Relaxed structures: Mg9Si5

In Mg9Si5, one Mg atom in 18 (11-fold site) was replaced by Al, Cu or Sb. All runs used one cell of 28 atoms, in which the atoms and the lattice relaxed.

Al substituting for Mg (11-fold site) in Mg9Si5 (P63/m), 1 in 18, relaxed in r2SCAN:
28
Lattice="7.1202 0.0179 0 -3.5446 6.1519 0 0 0 12.2537" pbc="T T T"
Mg -1.818 4.185 0.998
Mg 1.039 5.659 0.968
Si 3.543 2.038 1.113
Mg 0.865 2.535 1.083
Si 0.059 0.05 1.302
Al 2.254 0.452 3.063
Mg 5.611 1.738 3.063
Mg 2.876 4.094 3.063
Si -0.014 4.225 3.063
Si 0.059 0.05 4.825
Si 3.543 2.038 5.014
Mg 0.865 2.535 5.044
Mg -1.818 4.185 5.129
Mg 1.039 5.659 5.159
Mg 2.566 0.507 7.137
Mg 5.383 1.984 7.142
Mg 2.706 3.627 7.167
Si 0.007 4.087 7.195
Si 3.555 6.132 7.324
Si 3.558 2.025 9.19
Mg 0.693 2.096 9.19
Mg -2.082 4.462 9.19
Mg 1.351 5.679 9.19
Si 3.555 6.132 11.056
Mg 2.566 0.507 11.244
Mg 5.383 1.984 11.239
Mg 2.706 3.627 11.213
Si 0.007 4.087 11.185

Al substituting for Mg (11-fold site) in Mg9Si5 (P63/m), 1 in 18, relaxed in PBEsol:
28
Lattice="7.1047 0.0073 0 -3.546 6.1483 0 0 0 12.195" pbc="T T T"
Mg -1.82 4.189 0.991
Mg 1.038 5.646 0.958
Si 3.527 2.025 1.122
Mg 0.845 2.534 1.065
Si 0.065 0.05 1.327
Al 2.263 0.46 3.049
Mg 5.589 1.73 3.049
Mg 2.859 4.066 3.049
Si -0.019 4.22 3.049
Si 0.065 0.05 4.77
Si 3.527 2.025 4.976
Mg 0.845 2.534 5.032
Mg -1.82 4.189 5.107
Mg 1.038 5.646 5.139
Mg 2.56 0.504 7.095
Mg 5.365 1.97 7.101
Mg 2.698 3.616 7.128
Si 0 4.081 7.177
Si 3.537 6.119 7.276
Si 3.549 2.017 9.146
Mg 0.685 2.084 9.146
Mg -2.078 4.463 9.146
Mg 1.345 5.67 9.146
Si 3.537 6.119 11.017
Si 0 4.081 11.116
Mg 2.56 0.504 11.198
Mg 5.365 1.97 11.191
Mg 2.698 3.616 11.165

Al substituting for Mg (11-fold site) in Mg9Si5 (P63/m), 1 in 18, relaxed in HSE06:
28
Lattice="7.1252 0.014 0 -3.5505 6.1571 0 0 0 12.2411" pbc="T T T"
Mg -1.822 4.188 0.999
Mg 1.038 5.661 0.968
Si 3.543 2.035 1.114
Mg 0.86 2.534 1.075
Si 0.06 0.047 1.301
Al 2.259 0.456 3.06
Mg 5.616 1.729 3.06
Mg 2.874 4.092 3.06
Si -0.015 4.224 3.06
Si 0.06 0.047 4.82
Si 3.543 2.035 5.006
Mg 0.86 2.534 5.045
Mg -1.822 4.188 5.121
Mg 1.038 5.661 5.152
Mg 2.565 0.506 7.125
Mg 5.388 1.98 7.134
Mg 2.707 3.632 7.158
Si 0.005 4.09 7.189
Si 3.554 6.136 7.324
Si 3.56 2.027 9.181
Mg 0.697 2.096 9.181
Mg -2.084 4.466 9.181
Mg 1.345 5.685 9.181
Si 3.554 6.136 11.038
Mg 2.565 0.506 11.237
Mg 5.388 1.98 11.227
Mg 2.707 3.632 11.204
Si 0.005 4.09 11.172

Cu substituting for Mg (11-fold site) in Mg9Si5 (P63/m), 1 in 18, relaxed in r2SCAN:
28
Lattice="7.1665 0.0763 0 -3.5171 6.2071 0 0 0 12.0802" pbc="T T T"
Mg -1.823 4.284 0.846
Si 3.648 2.198 1.023
Mg 0.943 2.496 1.106
Mg 0.937 5.796 1.161
Si 7.084 0.124 1.287
Mg 5.627 1.885 3.02
Mg 2.938 4.11 3.02
Si -0.089 4.162 3.02
Cu -1.972 5.739 3.02
Si 7.084 0.124 4.753
Mg 0.943 2.496 4.934
Mg 0.937 5.796 4.879
Si 3.648 2.198 5.017
Mg -1.823 4.284 5.194
Mg 5.528 2.066 7.013
Mg 2.798 3.806 7.016
Mg 2.691 0.598 7.072
Si 0.117 4.196 7.099
Si 0.102 0.005 7.237
Mg 0.817 2.194 9.06
Si 3.683 2.158 9.06
Mg -1.979 4.513 9.06
Mg 1.535 5.86 9.06
Si 0.102 0.005 10.883
Mg 2.691 0.598 11.048
Si 0.117 4.196 11.021
Mg 5.528 2.066 11.107
Mg 2.798 3.806 11.104

Cu substituting for Mg (11-fold site) in Mg9Si5 (P63/m), 1 in 18, relaxed in PBEsol:
28
Lattice="7.1545 0.0716 0 -3.5152 6.1989 0 0 0 11.9937" pbc="T T T"
Mg -1.825 4.283 0.836
Si 3.634 2.186 1.043
Mg 0.934 2.493 1.099
Mg 0.938 5.782 1.149
Si 7.077 0.121 1.292
Mg 5.614 1.881 2.998
Mg 2.929 4.109 2.998
Si -0.102 4.161 2.998
Cu -1.935 5.774 2.998
Si 7.077 0.121 4.705
Mg 0.938 5.782 4.848
Mg 0.934 2.493 4.898
Si 3.634 2.186 4.954
Mg -1.825 4.283 5.161
Mg 2.681 0.596 7.016
Mg 5.517 2.049 6.951
Mg 2.791 3.795 6.963
Si 0.115 4.187 7.057
Si 0.101 0.001 7.192
Mg 0.81 2.185 8.995
Si 3.678 2.153 8.995
Mg -1.972 4.5 8.995
Mg 1.519 5.843 8.995
Si 0.101 0.001 10.798
Si 0.115 4.187 10.934
Mg 2.681 0.596 10.975
Mg 5.517 2.049 11.04
Mg 2.791 3.795 11.027

Cu substituting for Mg (11-fold site) in Mg9Si5 (P63/m), 1 in 18, relaxed in HSE06:
28
Lattice="7.1763 0.0657 0 -3.5312 6.2167 0 0 0 12.0526" pbc="T T T"
Mg -1.828 4.283 0.864
Si 3.649 2.188 1.032
Mg 0.942 2.483 1.101
Mg 0.935 5.797 1.151
Si 7.096 0.104 1.27
Mg 5.651 1.865 3.013
Mg 2.924 4.122 3.013
Si -0.068 4.151 3.013
Cu -1.915 5.825 3.013
Si 7.096 0.104 4.756
Mg 0.942 2.483 4.926
Mg 0.935 5.797 4.875
Si 3.649 2.188 4.994
Mg -1.828 4.283 5.162
Mg 5.528 2.058 6.997
Mg 2.791 3.813 6.993
Mg 2.679 0.588 7.052
Si 0.104 4.198 7.082
Si 0.089 0.01 7.244
Mg 0.813 2.195 9.039
Si 3.674 2.157 9.039
Mg -2 4.517 9.039
Mg 1.513 5.864 9.039
Si 0.089 0.01 10.835
Mg 2.679 0.588 11.027
Si 0.104 4.198 10.996
Mg 5.528 2.058 11.082
Mg 2.791 3.813 11.085

Sb substituting for Mg (11-fold site) in Mg9Si5 (P63/m), 1 in 18, relaxed in r2SCAN:
28
Lattice="7.1827 -0.0013 0 -3.5925 6.2264 0 0 0 12.3294" pbc="T T T"
Si 3.631 2.087 1.009
Mg 0.86 2.501 0.995
Mg 0.956 5.684 1.012
Mg -1.814 4.223 1.086
Si 3.568 6.201 1.114
Sb 2.314 0.789 3.082
Mg 5.806 1.634 3.082
Si 0.08 4.058 3.082
Mg 2.877 4.156 3.082
Mg -1.814 4.223 5.079
Si 3.568 6.201 5.051
Si 3.631 2.087 5.156
Mg 0.86 2.501 5.169
Mg 0.956 5.684 5.152
Mg 2.564 0.5 7.194
Mg 5.442 1.979 7.206
Mg 2.708 3.723 7.215
Si -0.03 4.143 7.234
Si 3.555 6.202 7.515
Si 3.568 2.061 9.247
Mg 0.711 2.162 9.247
Mg -2.101 4.492 9.247
Mg 1.31 5.761 9.247
Si 3.555 6.202 10.979
Mg 2.564 0.5 11.3
Mg 5.442 1.979 11.288
Mg 2.708 3.723 11.279
Si -0.03 4.143 11.26

Sb substituting for Mg (11-fold site) in Mg9Si5 (P63/m), 1 in 18, relaxed in PBEsol:
28
Lattice="7.1631 0.0079 0 -3.5747 6.1972 0 0 0 12.266" pbc="T T T"
Si 3.612 2.082 1.043
Mg 0.855 2.502 0.982
Mg -1.813 4.209 1.042
Mg 0.96 5.664 1.015
Si 3.556 6.193 1.126
Sb 2.212 0.657 3.066
Mg 5.722 1.663 3.066
Si 0.054 4.064 3.066
Mg 2.885 4.095 3.066
Si 3.556 6.193 5.007
Si 3.612 2.082 5.09
Mg -1.813 4.209 5.091
Mg 0.96 5.664 5.118
Mg 0.855 2.502 5.151
Mg 2.578 0.518 7.156
Mg 5.432 1.974 7.157
Mg 2.731 3.713 7.165
Si -0.007 4.133 7.21
Si 3.58 6.189 7.482
Si 3.58 2.063 9.199
Mg 0.724 2.179 9.199
Mg -2.055 4.47 9.199
Mg 1.324 5.735 9.199
Si 3.58 6.189 10.917
Mg 2.578 0.518 11.243
Mg 5.432 1.974 11.242
Mg 2.731 3.713 11.234
Si -0.007 4.133 11.189

Sb substituting for Mg (11-fold site) in Mg9Si5 (P63/m), 1 in 18, relaxed in HSE06:
28
Lattice="7.1843 -0.0017 0 -3.5937 6.2249 0 0 0 12.3263" pbc="T T T"
Si 3.629 2.086 1.01
Mg 0.861 2.512 0.999
Mg 0.976 5.687 0.984
Mg -1.815 4.226 1.079
Si 3.584 6.21 1.114
Sb 2.35 0.79 3.082
Mg 5.82 1.627 3.082
Si 0.08 4.093 3.082
Mg 2.881 4.193 3.082
Si 3.584 6.21 5.049
Mg -1.815 4.226 5.084
Si 3.629 2.086 5.153
Mg 0.861 2.512 5.164
Mg 0.976 5.687 5.179
Mg 2.548 0.494 7.184
Mg 5.442 1.969 7.205
Mg 2.7 3.711 7.228
Si -0.037 4.135 7.237
Si 3.543 6.187 7.518
Si 3.562 2.048 9.245
Mg 0.703 2.146 9.245
Mg -2.104 4.485 9.245
Mg 1.295 5.754 9.245
Si 3.543 6.187 10.971
Mg 2.548 0.494 11.305
Mg 5.442 1.969 11.285
Mg 2.7 3.711 11.262
Si -0.037 4.135 11.253
